Monoclinic BaY2O3 from first principles

BaY2O3 was derived from BaLa2S3 (P-3m1) by replacing S by O, then replacing La by Gd, then replacing Gd by Y.

Structure relaxed by PBEsol in a DFT program. Relaxed separately: the hybrid HSE06, the machine-learned potential SevenNet-0 and r2SCAN.

Computing times, on virtual CPUs of a shared AMD EPYC server
Method | k-points | One run
PBEsol | 8×5×3 | 14 s on 1 CPU
r2SCAN | 8×5×3 | 34 s on 1 CPU
HSE06 | 8×5×3 | 63 s on 4 CPUs
HISS | 8×5×3 | 61 s on 4 CPUs
SevenNet-0 | n/a | under 1 s on 1 CPU
One run is the wall time to compute the 12-atom cell from scratch, at fixed geometry with those k-points, plus any analysis of its bands, orbitals and charges, which differs between methods.

To within 0.02 Å, the relaxed crystal has the higher symmetry P-3m1. In a test of crystals so near a higher symmetry, about one in twenty had stopped over 1 meV per atom short of its minimum. HSE06 tends to make a metal's bands too wide and its moments too large, so a GGA is often nearer to measurement. The density of states is a broadened average over interpolated bands, and can be 20% or more from the value at the Fermi level itself.

Formation energy (eV/atom): PBEsol gives −2.898, HSE06 gives −2.812, SevenNet-0 gives −2.760, r2SCAN gives −3.008
Volume per atom (Å³): PBEsol gives 15.37, HSE06 gives 15.79, SevenNet-0 gives 16.55, r2SCAN gives 15.92
Bulk modulus (GPa): PBEsol gives 116, SevenNet-0 gives 92, r2SCAN gives 96
Density of states within 0.4 eV of E_F (states/eV per atom): PBEsol gives 0.36, HSE06 gives 0.31, r2SCAN gives 0.35
Shear modulus (GPa): PBEsol gives 77, SevenNet-0 gives 35, r2SCAN gives 72
Debye temperature from elasticity (K): PBEsol gives 456, SevenNet-0 gives 313, r2SCAN gives 441

It has no band gap in PBEsol, and the states at the Fermi level are mainly Y d. It has none in HSE06 or HISS either.

At 0 K, PBEsol finds no imaginary vibration at the zone centre.

{"space_group": "C2/m (No. 12)", "abc_angstrom": [6.02, 3.471, 8.827], "angles": [90, 90.04, 90], "sites": [["O", "2c", 0, 0, 0.5], ["O", "4i", 0.3332, 0, 0.2176], ["Ba", "2a", 0, 0, 0], ["Y", "4i", 0.3334, 0, 0.657]]}